Relaxed structures: HfTiSi4

One point defect at a time was put into HfTiSi4: Si vacancy (next to 2 Hf, 2 Si and 4 Ti); O interstitial. The perfect cell has 36 atoms. Its lattice was held, and the atoms relaxed.

HfTiSi4 (P-1), relaxed in PBEsol:
{"group": "P-1", "cell": {"a": 3.592, "b": 7.195, "c": 8.011, "alpha": 63.34, "beta": 77.05, "gamma": 90.0}, "sites": [["Hf", "2i", 0.1029, 0.2271, 0.7941], ["Si", "2i", 0.2482, 0.6268, 0.5039], ["Si", "2i", 0.2525, 0.1243, 0.4953], ["Si", "2i", 0.441, 0.5585, 0.1183], ["Si", "2i", 0.4429, 0.0757, 0.1142], ["Ti", "2i", 0.1045, 0.7299, 0.7909]]}

A neutral Si vacancy (next to 2 Hf, 2 Si and 4 Ti) in HfTiSi4 (P-1), 36-atom cell, relaxed in PBEsol:
35
Lattice="-7.8097 -1.7958 -0.0503 -3.3581 3.5917 6.3629 -4.4516 5.3875 -6.4132" pbc="T T T"
Si -6.417 3.563 -4.345
Si -9.595 3.596 -4.027
Ti -12.241 3.595 -3.406
Ti -7.84 1.838 -3.068
Ti -7.815 5.376 -3.104
Si -10.458 1.807 -2.48
Si -10.457 5.379 -2.473
Si -5.776 3.6 -2.084
Si -13.612 5.364 -2.125
Si -8.035 0.002 -1.274
Si -8.083 7.173 -1.267
Si -8.031 3.6 -1.224
Si -3.501 1.793 -0.86
Si -11.297 3.588 -0.861
Si -11.299 7.19 -0.907
Hf -13.926 7.213 -0.268
Hf -6.131 1.791 -0.186
Hf -6.143 5.363 -0.141
Hf -1.663 0.008 0.137
Hf -9.467 1.787 0.073
Hf -9.472 5.391 0.09
Si -4.305 0.008 0.795
Si -4.281 3.605 0.843
Si -12.09 5.366 0.786
Si -7.542 -0.005 1.16
Si -7.788 3.583 1.212
Si -7.526 7.206 1.155
Si -1.979 1.826 2.073
Si -5.149 1.796 2.393
Si -5.113 5.381 2.408
Ti -7.771 1.748 3.018
Ti -7.769 5.433 3.012
Ti -3.375 3.556 3.341
Si -9.363 3.598 3.877
Si -6.022 3.592 3.918

A neutral O interstitial in HfTiSi4 (P-1), 36-atom cell, relaxed in PBEsol:
37
Lattice="-7.8097 -1.7958 -0.0503 -3.3581 3.5917 6.3629 -4.4516 5.3875 -6.4132" pbc="T T T"
Si -6.494 3.605 -4.37
Si -9.519 3.675 -4.002
Ti -12.255 3.763 -3.376
O -3.764 3.586 -3.331
Ti -7.808 1.777 -3.111
Ti -7.813 5.428 -3.097
Si -10.428 5.408 -2.455
Si -10.178 1.804 -2.411
Si -5.871 3.604 -2.12
Si -13.613 5.427 -2.1
Si -8.031 -0.011 -1.241
Si -8.064 3.6 -1.247
Si -8.06 7.186 -1.24
Si -11.279 3.622 -0.878
Si -11.283 7.18 -0.869
Si -3.456 1.77 -0.846
Hf -6.088 1.802 -0.184
Hf -13.922 7.179 -0.157
Hf -6.112 5.385 -0.145
Hf -9.47 1.789 0.091
Hf -9.457 5.391 0.109
Hf -1.644 0.002 0.156
Si -4.272 0.022 0.821
Si -4.276 3.577 0.823
Si -12.093 5.382 0.775
Si -7.519 0.038 1.18
Si -7.522 3.555 1.172
Si -7.541 7.178 1.224
Si -9.771 3.56 2.032
Si -1.954 1.812 2.084
Si -5.123 1.801 2.405
Si -5.072 5.304 2.398
Ti -7.768 1.793 3.035
Ti -7.815 5.214 3.026
Ti -3.357 3.572 3.332
Si -5.982 3.576 3.955
Si -9.139 3.537 4.307
